Relaxed structures: SnSi3

In SnSi3, a fraction x of the Sn atoms was replaced by Ge. Every composition used one cell of 8 atoms with 2 of these sites, and the atoms and the lattice relaxed.

SnSi3 (P2/m), relaxed in r2SCAN (our DFT code):
{"group": "P2/m", "cell": {"a": 6.67, "b": 4.026, "c": 6.969, "beta": 90.28}, "sites": [["Si", "2m", 0.4623, 0, 0.6704], ["Si", "2n", 0.0736, 0.5, 0.1492], ["Si", "2n", 0.4301, 0.5, 0.1617], ["Sn", "2m", 0.0742, 0, 0.6832]]}

SnSi3 (P2/m), relaxed in PBEsol (our DFT code):
{"group": "P2/m", "cell": {"a": 6.646, "b": 4.02, "c": 6.935, "beta": 90.29}, "sites": [["Si", "2m", 0.4631, 0, 0.6705], ["Si", "2n", 0.0742, 0.5, 0.1494], ["Si", "2n", 0.4307, 0.5, 0.1619], ["Sn", "2m", 0.0746, 0, 0.6837]]}

SnSi3 (P2/m), relaxed in WC (GPAW):
{"group": "P2/m", "cell": {"a": 6.648, "b": 4.019, "c": 6.939, "beta": 90.29}, "sites": [["Si", "2m", 0.4629, 0, 0.6705], ["Si", "2n", 0.0741, 0.5, 0.1496], ["Si", "2n", 0.4307, 0.5, 0.1618], ["Sn", "2m", 0.0746, 0, 0.6834]]}

SnSi3 (P2/m), relaxed in optPBE-vdW (VASP):
{"group": "P2/m", "cell": {"a": 6.735, "b": 4.064, "c": 7.032, "beta": 90.33}, "sites": [["Si", "2m", 0.4628, 0, 0.6705], ["Si", "2n", 0.0737, 0.5, 0.1488], ["Si", "2n", 0.4296, 0.5, 0.1614], ["Sn", "2m", 0.0742, 0, 0.6835]]}

SnSi3 (P2/m), relaxed in r2SCAN+SOC (our DFT code):
{"group": "P2/m", "cell": {"a": 6.67, "b": 4.026, "c": 6.966, "beta": 90.28}, "sites": [["Si", "2m", 0.4622, 0, 0.6704], ["Si", "2n", 0.0736, 0.5, 0.1493], ["Si", "2n", 0.4301, 0.5, 0.1617], ["Sn", "2m", 0.0741, 0, 0.6832]]}

SnSi3 (P2/m), relaxed in HSE06 (our DFT code):
{"group": "P2/m", "cell": {"a": 6.661, "b": 4.022, "c": 6.964, "beta": 90.28}, "sites": [["Si", "2m", 0.4621, 0, 0.6704], ["Si", "2n", 0.0731, 0.5, 0.1496], ["Si", "2n", 0.4301, 0.5, 0.1618], ["Sn", "2m", 0.0739, 0, 0.683]]}

SnSi3 (P2/m), relaxed in r2SCAN50+SOC (our DFT code):
{"group": "P2/m", "cell": {"a": 6.613, "b": 3.988, "c": 6.914, "beta": 90.29}, "sites": [["Si", "2m", 0.461, 0, 0.6702], ["Si", "2n", 0.0725, 0.5, 0.1503], ["Si", "2n", 0.4303, 0.5, 0.1619], ["Sn", "2m", 0.0737, 0, 0.6822]]}

SnSi3 (P2/m), relaxed in LDA (CP2K):
{"group": "P2/m", "cell": {"a": 6.576, "b": 3.978, "c": 6.869, "beta": 90.24}, "sites": [["Si", "2m", 0.4611, 0, 0.6703], ["Si", "2n", 0.0729, 0.5, 0.1504], ["Si", "2n", 0.4307, 0.5, 0.1621], ["Sn", "2m", 0.0731, 0, 0.6823]]}

SnGeSi6 (Pm), relaxed in r2SCAN (our DFT code):
{"group": "Pm", "cell": {"a": 6.531, "b": 3.948, "c": 6.835, "beta": 90.07}, "sites": [["Ge", "1a", 0.9283, 0, 0.3146], ["Si", "1a", 0.4623, 0, 0.6662], ["Si", "1a", 0.5569, 0, 0.328], ["Si", "1b", 0.0635, 0.5, 0.1642], ["Si", "1b", 0.4306, 0.5, 0.1661], ["Si", "1b", 0.5649, 0.5, 0.8382], ["Si", "1b", 0.9255, 0.5, 0.8532], ["Sn", "1a", 0.0679, 0, 0.6693]]}

SnGeSi6 (Pm), relaxed in PBEsol (our DFT code):
{"group": "Pm", "cell": {"a": 6.507, "b": 3.937, "c": 6.822, "beta": 90.07}, "sites": [["Ge", "1a", 0.928, 0, 0.3143], ["Si", "1a", 0.4632, 0, 0.6658], ["Si", "1a", 0.5562, 0, 0.3276], ["Si", "1b", 0.0644, 0.5, 0.1645], ["Si", "1b", 0.4308, 0.5, 0.1659], ["Si", "1b", 0.5641, 0.5, 0.8385], ["Si", "1b", 0.925, 0.5, 0.8542], ["Sn", "1a", 0.0681, 0, 0.6692]]}

SnGeSi6 (Pm), relaxed in WC (GPAW):
{"group": "Pm", "cell": {"a": 6.514, "b": 3.941, "c": 6.827, "beta": 90.09}, "sites": [["Ge", "1a", 0.9282, 0, 0.3148], ["Si", "1a", 0.4629, 0, 0.666], ["Si", "1a", 0.5558, 0, 0.3277], ["Si", "1b", 0.0647, 0.5, 0.1641], ["Si", "1b", 0.4309, 0.5, 0.1658], ["Si", "1b", 0.5643, 0.5, 0.8385], ["Si", "1b", 0.9251, 0.5, 0.8538], ["Sn", "1a", 0.0682, 0, 0.6694]]}

SnGeSi6 (Pm), relaxed in optPBE-vdW (VASP):
{"group": "Pm", "cell": {"a": 6.593, "b": 3.986, "c": 6.897, "beta": 90.08}, "sites": [["Ge", "1a", 0.928, 0, 0.3143], ["Si", "1a", 0.4629, 0, 0.6664], ["Si", "1a", 0.5559, 0, 0.3278], ["Si", "1b", 0.0639, 0.5, 0.1636], ["Si", "1b", 0.4303, 0.5, 0.1658], ["Si", "1b", 0.5655, 0.5, 0.8383], ["Si", "1b", 0.9254, 0.5, 0.8537], ["Sn", "1a", 0.0681, 0, 0.6699]]}

SnGeSi6 (Pm), relaxed in r2SCAN+SOC (our DFT code):
{"group": "Pm", "cell": {"a": 6.53, "b": 3.948, "c": 6.834, "beta": 90.07}, "sites": [["Ge", "1a", 0.9283, 0, 0.3147], ["Si", "1a", 0.4622, 0, 0.6662], ["Si", "1a", 0.557, 0, 0.328], ["Si", "1b", 0.0635, 0.5, 0.1642], ["Si", "1b", 0.4307, 0.5, 0.1661], ["Si", "1b", 0.5649, 0.5, 0.8382], ["Si", "1b", 0.9255, 0.5, 0.8532], ["Sn", "1a", 0.0679, 0, 0.6694]]}

SnGeSi6 (Pm), relaxed in HSE06 (our DFT code):
{"group": "Pm", "cell": {"a": 6.525, "b": 3.943, "c": 6.838, "beta": 90.08}, "sites": [["Ge", "1a", 0.9283, 0, 0.315], ["Si", "1a", 0.4623, 0, 0.6664], ["Si", "1a", 0.5564, 0, 0.3281], ["Si", "1b", 0.0635, 0.5, 0.1639], ["Si", "1b", 0.4307, 0.5, 0.1659], ["Si", "1b", 0.565, 0.5, 0.8384], ["Si", "1b", 0.9258, 0.5, 0.8529], ["Sn", "1a", 0.0679, 0, 0.6693]]}

SnGeSi6 (Pm), relaxed in r2SCAN50+SOC (our DFT code):
{"group": "Pm", "cell": {"a": 6.479, "b": 3.912, "c": 6.789, "beta": 90.09}, "sites": [["Ge", "1a", 0.9286, 0, 0.3159], ["Si", "1a", 0.4612, 0, 0.6663], ["Si", "1a", 0.5573, 0, 0.3284], ["Si", "1b", 0.0631, 0.5, 0.1643], ["Si", "1b", 0.4309, 0.5, 0.1661], ["Si", "1b", 0.5648, 0.5, 0.8384], ["Si", "1b", 0.9263, 0.5, 0.8519], ["Sn", "1a", 0.0678, 0, 0.6687]]}

SnGeSi6 (Pm), relaxed in LDA (CP2K):
{"group": "Pm", "cell": {"a": 6.447, "b": 3.899, "c": 6.756, "beta": 90.06}, "sites": [["Ge", "1a", 0.9289, 0, 0.3155], ["Si", "1a", 0.4612, 0, 0.666], ["Si", "1a", 0.5572, 0, 0.328], ["Si", "1b", 0.064, 0.5, 0.1644], ["Si", "1b", 0.4311, 0.5, 0.1661], ["Si", "1b", 0.5644, 0.5, 0.8383], ["Si", "1b", 0.9261, 0.5, 0.8526], ["Sn", "1a", 0.0673, 0, 0.669]]}

GeSi3 (P2/m), relaxed in r2SCAN (our DFT code):
{"group": "P2/m", "cell": {"a": 6.396, "b": 3.873, "c": 6.693, "beta": 90.0}, "sites": [["Ge", "2m", 0.0656, 0, 0.671], ["Si", "2m", 0.4428, 0, 0.6677], ["Si", "2n", 0.0648, 0.5, 0.163], ["Si", "2n", 0.4354, 0.5, 0.1658]]}

GeSi3 (P2/m), relaxed in optPBE-vdW (VASP):
{"group": "P2/m", "cell": {"a": 6.457, "b": 3.909, "c": 6.756, "beta": 90.0}, "sites": [["Ge", "2m", 0.066, 0, 0.6715], ["Si", "2m", 0.4438, 0, 0.6679], ["Si", "2n", 0.0652, 0.5, 0.1622], ["Si", "2n", 0.4351, 0.5, 0.1656]]}

GeSi3 (P2/m), relaxed in r2SCAN+SOC (our DFT code):
{"group": "P2/m", "cell": {"a": 6.396, "b": 3.873, "c": 6.693, "beta": 90.0}, "sites": [["Ge", "2m", 0.0656, 0, 0.671], ["Si", "2m", 0.4427, 0, 0.6677], ["Si", "2n", 0.0648, 0.5, 0.163], ["Si", "2n", 0.4354, 0.5, 0.1658]]}

GeSi3 (P2/m), relaxed in LDA (CP2K):
{"group": "P2/m", "cell": {"a": 6.325, "b": 3.832, "c": 6.617, "beta": 90.0}, "sites": [["Ge", "2m", 0.0652, 0, 0.3294], ["Si", "2m", 0.4422, 0, 0.3324], ["Si", "2n", 0.0646, 0.5, 0.8367], ["Si", "2n", 0.4356, 0.5, 0.834]]}
